Relaxed structures: Zn3S2Se

One point defect at a time was put into Zn3S2Se: S vacancy (site 2 of 2); Se-on-S antisite (site 2 of 2). The perfect cell has 24 atoms. Its lattice was held, and the atoms relaxed.

Zn3S2Se (P21), relaxed in r2SCAN (VASP):
{"group": "P2_1", "cell": {"a": 5.487, "b": 5.471, "c": 8.656, "beta": 108.46}, "sites": [["S", "2a", 0.2508, 0.7498, 0.5017], ["S", "2a", 0.4159, 0.2501, 0.8313], ["Se", "2a", 0.0848, 0.2499, 0.1705], ["Zn", "2a", 0.088, 0.0109, 0.6608], ["Zn", "2a", 0.264, 0.4996, 0.0002], ["Zn", "2a", 0.4264, 0.9897, 0.3392]]}

Zn3S2Se (P21), relaxed in PBE+D3(BJ) (SIESTA):
{"group": "P2_1", "cell": {"a": 5.517, "b": 5.516, "c": 8.722, "beta": 108.43}, "sites": [["S", "2a", 0.2512, 0.25, 0.5025], ["S", "2a", 0.4155, 0.7499, 0.8309], ["Se", "2a", 0.0854, 0.75, 0.1704], ["Zn", "2a", 0.0869, 0.5115, 0.6606], ["Zn", "2a", 0.266, 0.0002, 0.9998], ["Zn", "2a", 0.4264, 0.4883, 0.3395]]}

A neutral S vacancy (site 2 of 2) in Zn3S2Se (P21), 24-atom cell, relaxed in r2SCAN (VASP):
23
Lattice="5.4873 0.0007 5.4707 -5.4873 -0.0007 5.4707 2.7426 -8.2104 0" pbc="T T T"
Se 2.747 -6.782 1.333
S 0.075 -4.157 1.394
Zn -1.324 -0.057 2.715
Zn 3.679 -5.012 2.918
Zn 1.883 -3.221 2.851
S 0.008 -6.882 4.046
S 5.309 -6.675 3.997
Se 0.176 -1.55 3.983
Zn 6.777 -5.482 5.342
Zn 4.186 -8.207 5.352
Zn -1.36 -2.716 5.457
Zn -4.044 -0.026 5.483
Zn 1.071 -5.622 5.616
Zn 4.396 -2.545 5.804
Se 2.747 -6.83 6.81
S -0.057 -4.089 6.845
S -2.745 -1.427 6.817
S 2.732 -1.365 6.822
Zn 1.409 -2.81 8.129
Zn 1.142 -8.132 8.179
Zn 4.147 -5.409 8.24
Se -0.042 -1.35 9.504
S 2.743 -4.089 9.557

A neutral S vacancy (site 2 of 2) in Zn3S2Se (P21), 24-atom cell, relaxed in PBEsol (VASP):
23
Lattice="5.4492 -0.0005 5.45 -5.4492 0.0005 5.45 2.7254 -8.1785 0" pbc="T T T"
Se 2.732 -6.747 1.333
S 0.085 -4.137 1.395
Zn -1.312 -0.06 2.706
Zn 3.664 -5.005 2.921
Zn 1.865 -3.211 2.86
S 0.008 -6.86 4.026
S 5.267 -6.646 3.976
Se 0.177 -1.554 3.971
Zn 6.727 -5.46 5.318
Zn 1.441 -0.001 5.333
Zn -1.356 -2.705 5.45
Zn -4.015 -0.026 5.465
Zn 1.08 -5.577 5.564
Zn 4.357 -2.549 5.764
Se 2.734 -6.798 6.777
S -0.063 -4.081 6.827
S -2.738 -1.43 6.806
S 2.714 -1.361 6.796
Zn 1.135 -8.092 8.133
Zn 1.4 -2.802 8.094
Zn 4.12 -5.384 8.211
S 2.724 -4.07 9.525
Se -0.042 -1.338 9.459

A neutral Se-on-S antisite (site 2 of 2) in Zn3S2Se (P21), 24-atom cell, relaxed in r2SCAN (VASP):
24
Lattice="5.4873 0.0007 5.4707 -5.4873 -0.0007 5.4707 2.7426 -8.2104 0" pbc="T T T"
Se 2.739 -6.825 1.353
Zn 1.366 -2.728 2.628
Zn 1.289 -8.19 2.749
Zn 4.19 -5.479 2.758
S -0.02 -6.819 4.099
S 5.503 -6.847 4.105
S -2.744 -4.094 4.105
Se 2.742 -4.083 4.105
Se -0.014 -1.382 4.107
Zn 6.819 -5.426 5.409
Zn -1.299 -8.207 5.451
Zn 1.291 -5.472 5.456
Zn -1.411 -2.79 5.526
Zn 1.451 -0.002 5.473
Zn 4.122 -2.733 5.579
S -0.002 -4.119 6.843
S 5.488 -4.124 6.839
S -2.741 -1.37 6.817
Se 2.744 -6.828 6.852
S 2.744 -1.368 6.859
Zn 1.419 -2.792 8.146
Zn -1.44 -0.022 8.211
Zn 4.144 -5.42 8.259
Se 0.017 -1.404 9.57

A neutral Se-on-S antisite (site 2 of 2) in Zn3S2Se (P21), 24-atom cell, relaxed in PBEsol (VASP):
24
Lattice="5.4492 -0.0005 5.45 -5.4492 0.0005 5.45 2.7254 -8.1785 0" pbc="T T T"
Se 2.723 -6.8 1.349
Zn 1.354 -2.718 2.613
Zn 1.275 -8.157 2.739
Zn 4.169 -5.46 2.749
S -0.019 -6.791 4.084
S 5.471 -6.821 4.091
S -2.724 -4.071 4.088
Se 2.724 -4.066 4.086
Se -0.015 -1.376 4.091
Zn -1.285 -8.177 5.429
Zn 1.284 -5.451 5.435
Zn 6.78 -5.405 5.386
Zn 1.444 -0.002 5.45
Zn -1.4 -2.777 5.509
Zn 4.088 -2.724 5.565
Se 2.729 -6.8 6.826
S -0.002 -4.104 6.814
S 5.451 -4.113 6.81
S -2.721 -1.362 6.791
S 2.721 -1.362 6.834
Zn 1.405 -2.784 8.112
Zn 4.118 -5.395 8.233
Zn -1.43 -0.022 8.181
Se 0.015 -1.403 9.535

A neutral Se-on-S antisite (site 2 of 2) in Zn3S2Se (P21), 24-atom cell, relaxed in PBE+D3(BJ) (SIESTA):
24
Lattice="5.5172 -0.0002 5.5157 -5.5172 0.0002 5.5157 2.7589 -8.2743 0" pbc="T T T"
Se 2.755 -6.876 1.358
Zn 1.367 -2.752 2.642
Zn 1.291 -8.248 2.769
Zn 4.221 -5.52 2.777
S -0.022 -6.874 4.132
S 5.537 -6.898 4.137
S -2.758 -4.114 4.137
Se 2.758 -4.111 4.138
Se -0.016 -1.391 4.141
Zn 6.86 -5.463 5.443
Zn 4.227 -8.273 5.515
Zn 1.296 -5.52 5.497
Zn -4.056 -0.002 5.496
Zn -1.419 -2.808 5.578
Zn 4.142 -2.759 5.644
Se 2.761 -6.882 6.912
S 0 -4.151 6.893
S 5.518 -4.169 6.897
S -2.756 -1.38 6.877
S 2.758 -1.374 6.916
Zn 1.427 -2.815 8.202
Zn 4.164 -5.46 8.339
Zn -1.451 -0.026 8.286
Se 0.018 -1.427 9.651
